Computed properties of HfZr2MoO8 (Pmm2)

This crystal was derived from HfZr2TiO8 (Pmm2; itself made from HfO2 by substitution) by replacing Ti by Mo.

How was it computed?
The geometry is from PBE (VASP, 520 eV cutoff) under symmetry constraints. Single-point runs followed with r2SCAN (VASP). Values from the machine-learned potential CHGNet 0.3.0 follow a separate relaxation.

Computing times, on virtual CPUs of a shared server
Method | k-points | One run
PBE (VASP) | 9×9×3 | 5.2 min on 6 CPUs
r2SCAN (VASP) | 9×9×3 | 10 min on 12 CPUs
CHGNet 0.3.0 | n/a | under 1 s on 1 CPU
One run is the wall time to compute the 12-atom cell from scratch, at fixed geometry with those k-points, plus any analysis of its bands, orbitals and charges, which differs between methods.

The spins were started parallel, and another order may lie lower.

Where are the atoms?
The crystal is orthorhombic (Pmm2). Its primitive cell in JSON:
{"lattice_angstrom": [[3.5852, 0.0, 0.0], [0.0, 3.5842, 0.0], [0.0, 0.0, 10.2962]], "species": ["O", "O", "O", "O", "O", "O", "O", "O", "Mo", "Zr", "Zr", "Hf"], "fractional": [[0.0, 0.5, 0.3547], [0.5, 0.0, 0.3977], [0.5, 0.0, 0.1434], [0.0, 0.5, 0.1005], [0.0, 0.5, 0.8549], [0.5, 0.0, 0.8903], [0.5, 0.0, 0.647], [0.0, 0.5, 0.6117], [0.5, 0.5, 0.7508], [0.5, 0.5, 0.2492], [0.0, 0.0, 0.5034], [0.0, 0.0, 0.9965]]}

What does the calculation predict?
Band gap (eV): PBE gives 0.48, r2SCAN gives 1.24
Formation energy (eV/atom): PBE gives −2.975
Spin moment per atom (μB): PBE gives 0.17, r2SCAN gives 0.17
Volume per atom (Å³): PBE gives 11.03, CHGNet 0.3.0 gives 11.43

In PBE the valence edge is mainly Mo d and O p; the conduction edge is mainly Mo d.

What is known of its stability?
At 0 K, CHGNet 0.3.0 finds it unstable, with imaginary vibration at the zone centre (down to 77i cm⁻¹).